Trigonal Ti3MoSe8 from first principles

This crystal was modelled from Hf3TaSe8 (P-3m1; itself made from HfSe2 by substitution) by replacing Hf by Ti, then replacing Ta by Mo.

Method
We optimised the atoms and lattice with plane-wave rev-vdW-DF2 in VASP, keeping the symmetry. We then ran the hybrid HSE06 (VASP) on the result. For comparison we relaxed it with r2SCAN+rVV10 (VASP).

Computing times, on virtual CPUs of a shared Intel Xeon server
Method | k-points | One run
rev-vdW-DF2 (VASP) | 10×10×1 | 3.4 min on 8 CPUs
r2SCAN+rVV10 (VASP) | 10×10×1 | 5.2 min on 16 CPUs
HSE06 (VASP) | 10×10×1 | 20 min on 16 CPUs
One run is the wall time to compute the 12-atom cell from scratch, at fixed geometry with those k-points, plus any analysis of its bands, orbitals and charges, which differs between methods. HSE06 (VASP) takes its exact exchange from every second k-point along each axis.

A machine-learned potential finds that this structure, once disturbed, distorts and gains at least 31 meV per atom. HSE06 tends to make a metal's bands too wide and its moments too large, so a GGA is often nearer to measurement. The density of states is a broadened average over interpolated bands, and can be 20% or more from the value at the Fermi level itself.

Properties
Property | Method and value
Formation energy (eV/atom) | rev-vdW-DF2 gives −0.967, r2SCAN+rVV10 gives −1.095
Volume per atom (Å³) | rev-vdW-DF2 gives 21.05, r2SCAN+rVV10 gives 21.64
Density of states within 0.4 eV of E_F (states/eV per atom) | rev-vdW-DF2 gives 0.45, HSE06 gives 0.25, r2SCAN+rVV10 gives 0.40

It has no band gap in rev-vdW-DF2, and the states at the Fermi level are mainly Ti d and Se p. It has none in HSE06 either. The tight-binding model GFN1-xTB has no result, as it relaxes the crystal to another structure.

Structure
The crystal is trigonal (P-3m1). Its primitive cell in extended XYZ format, in Å:
12
Lattice="3.4708 0 0 -1.7354 3.0058 0 0 0 24.2129" pbc="T T T"
Se 1.735 1.002 4.478
Se 0 2.004 1.622
Se 1.735 1.002 10.537
Se 0 2.004 7.615
Se 1.735 1.002 16.597
Se 0 2.004 13.676
Se 1.735 1.002 22.591
Se 0 2.004 19.735
Ti 0 0 6.053
Ti 0 0 12.106
Ti 0 0 18.16
Mo 0 0 0